Computed properties of TiNb2C (Pmn21)

This crystal was modelled from Nb3C (Pmmn) by replacing 33.3% of the Nb by Ti in an ordered pattern.

The geometry is from r2SCAN (VASP, 520 eV cutoff) under symmetry constraints. Values from PBEsol (GPAW) and the machine-learned potential PET-MAD-S 1.6 follow a separate relaxation.

Computing times, on virtual CPUs of a shared Intel Xeon server
Method | k-points | One run
r2SCAN (VASP) | 9×5×13 | not given
r2SCAN (GPAW) | 9×5×13 | 6.5 min on 8 CPUs
PBEsol (GPAW) | 9×5×13 | 2.9 min on 8 CPUs
MS0 (VASP) | 9×5×13 | not given
PET-MAD-S 1.6 | n/a | under 1 s on 1 CPU
One run is the wall time to compute the 8-atom cell from scratch, at fixed geometry with those k-points, plus any analysis of its bands, orbitals and charges, which differs between methods.

The formation energy's elemental references include diamond-cubic C. The density of states is a broadened average over interpolated bands, and can be 20% or more from the value at the Fermi level itself.

Property | r2SCAN | PBEsol | PET-MAD-S 1.6
Formation energy (eV/atom) | −0.442 | −0.393 | −0.423
Volume per atom (Å³) | 14.82 | 14.38 | 14.78
Bulk modulus (GPa) | n/a | n/a | 162
Density of states within 0.4 eV of E_F (states/eV per atom) | 0.59 | 0.64 | n/a

It has no band gap in r2SCAN, and the states at the Fermi level are mainly Nb d and Ti d.

At 0 K, PET-MAD-S 1.6 finds no imaginary vibration in a supercell of 64 atoms.

The crystal is orthorhombic (Pmn21). Its primitive cell in extended XYZ format, in Å:
8
Lattice="4.5529 0 0 0 8.6301 0 0 0 3.0178" pbc="T T T"
C 0 4.295 2.783
C 2.276 8.61 0.235
Nb 0 8.63 0.126
Nb 2.276 4.315 2.892
Nb 2.276 1.477 1.738
Nb 0 5.792 1.28
Ti 0 2.859 1.281
Ti 2.276 7.174 1.736